Relaxed structures: MgZnO2

In MgZnO2, one Zn atom in 9 was replaced by Ni, Ga or In. All runs used one cell of 36 atoms, in which the atoms and the lattice relaxed.

Ni substituting for Zn in MgZnO2 (P3m1), 1 in 9, spin-polarized, relaxed in r2SCAN (VASP):
{"group": "R3m", "cell": {"a": 9.799, "c": 15.326}, "sites": [["Mg", "9b", 0.1103, 0.5551, 0.0571], ["Mg", "9b", 0.1108, 0.2215, 0.0595], ["Mg", "9b", 0.1109, 0.2219, 0.7238], ["Ni", "3a", 0, 0, 0.2251], ["O", "3a", 0, 0, 0.0964], ["O", "3a", 0, 0, 0.4244], ["O", "3a", 0, 0, 0.7599], ["O", "9b", 0.1096, 0.5548, 0.9276], ["O", "9b", 0.1108, 0.2216, 0.93], ["O", "9b", 0.1109, 0.2218, 0.5947], ["O", "18c", 0.0007, 0.3339, 0.4263], ["Zn", "3a", 0, 0, 0.5544], ["Zn", "3a", 0, 0, 0.8892], ["Zn", "18c", 0.0002, 0.3324, 0.889]]}

Ga substituting for Zn in MgZnO2 (P3m1), 1 in 9, relaxed in r2SCAN (VASP):
{"group": "R3m", "cell": {"a": 9.807, "c": 15.456}, "sites": [["Ga", "3a", 0, 0, 0.8904], ["Mg", "9b", 0.1096, 0.5548, 0.391], ["Mg", "9b", 0.1106, 0.5553, 0.725], ["Mg", "9b", 0.1108, 0.2216, 0.39], ["O", "3a", 0, 0, 0.0917], ["O", "3a", 0, 0, 0.4261], ["O", "3a", 0, 0, 0.7676], ["O", "9b", 0.1059, 0.2118, 0.9275], ["O", "9b", 0.1106, 0.2212, 0.5969], ["O", "9b", 0.1109, 0.2218, 0.2618], ["O", "18c", 0.0001, 0.3337, 0.0932], ["Zn", "3a", 0, 0, 0.2209], ["Zn", "3a", 0, 0, 0.5541], ["Zn", "18c", 0.0032, 0.3354, 0.2219]]}

Ga substituting for Zn in MgZnO2 (P3m1), 1 in 9, relaxed in PBEsol (VASP):
{"group": "R3m", "cell": {"a": 9.819, "c": 15.455}, "sites": [["Ga", "3a", 0, 0, 0.8903], ["Mg", "9b", 0.1096, 0.5548, 0.3911], ["Mg", "9b", 0.1106, 0.5553, 0.7253], ["Mg", "9b", 0.1108, 0.2216, 0.3902], ["O", "3a", 0, 0, 0.0921], ["O", "3a", 0, 0, 0.4264], ["O", "3a", 0, 0, 0.7677], ["O", "9b", 0.1059, 0.2119, 0.9272], ["O", "9b", 0.1106, 0.2212, 0.5965], ["O", "9b", 0.111, 0.222, 0.2614], ["O", "18c", 0, 0.3338, 0.0934], ["Zn", "3a", 0, 0, 0.2212], ["Zn", "3a", 0, 0, 0.5543], ["Zn", "18c", 0.003, 0.3354, 0.2218]]}
